Tetragonal SmAs2O4Br from first principles

SmAs2O4Br was modelled from SmBi2O4Br (P4/mmm) by replacing Bi by As.

Structure relaxed by PBEsol in our DFT code. Relaxed separately: the hybrid HSE06 (our DFT code) and the machine-learned potential MACE-MPA-0.

Computing times, on virtual CPUs of a shared Intel Xeon server
Method | k-points | One run
PBEsol (our DFT code) | 10×10×4 | 1.8 min on 4 CPUs
r2SCAN (our DFT code) | 10×10×4 | 57 s on 16 CPUs
mBEEF (VASP) | 10×10×4 | not given
HISS (our DFT code) | 6×6×3 | 3.3 min on 8 CPUs
HSE06 (our DFT code) | 8×8×3 | 4.4 min on 16 CPUs
MACE-MPA-0 | n/a | 1.5 s on 1 CPU
One run is the wall time to compute the 8-atom cell from scratch, at fixed geometry with those k-points, plus any analysis of its bands, orbitals and charges, which differs between methods.

A machine-learned potential finds that this structure, once disturbed, distorts and gains at least 222 meV per atom. The formation energy's elemental references include the Br2 molecule. PBEsol: Without U the 4f levels lie too near the Fermi level. HSE06: An open 4f shell can settle in one of several states, which need not be the lowest. HSE06 tends to make a metal's bands too wide and its moments too large, so a GGA is often nearer to measurement. The density of states is a broadened average over interpolated bands, and can be 20% or more from the value at the Fermi level itself. Bulk SmAs2O4Br was computed with parallel spins. At its relaxed geometry under PBEsol, the lower of two antiparallel starts ends within 15 meV per magnetic atom, so the true order is left open.

The crystal is tetragonal, P4/mmm (No. 123), with a = 3.652 Å, c = 8.697 Å. Its sites are O 4i (0, 1/2, 0.171); Br 1b (0, 0, 1/2); Sm 1a (0, 0, 0); As 2h (1/2, 1/2, 0.275).

Formation energy (eV/atom): PBEsol gives −1.658, MACE-MPA-0 gives −1.765
Spin moment per atom (μB): PBEsol gives 0.62, HSE06 gives 0.62
Volume per atom (Å³): PBEsol gives 14.50, HSE06 gives 14.78, MACE-MPA-0 gives 15.28
Density of states at E_F (states/eV per atom): PBEsol gives 0.65, HSE06 gives 0.24

It has no band gap in PBEsol, and the states at the Fermi level are mainly Sm f. It has none in HSE06 either. r2SCAN in our DFT code disagrees on the band gap, giving 0.25 eV.

At 0 K, PBEsol finds it unstable, with imaginary vibration at the zone centre (down to 188i cm⁻¹).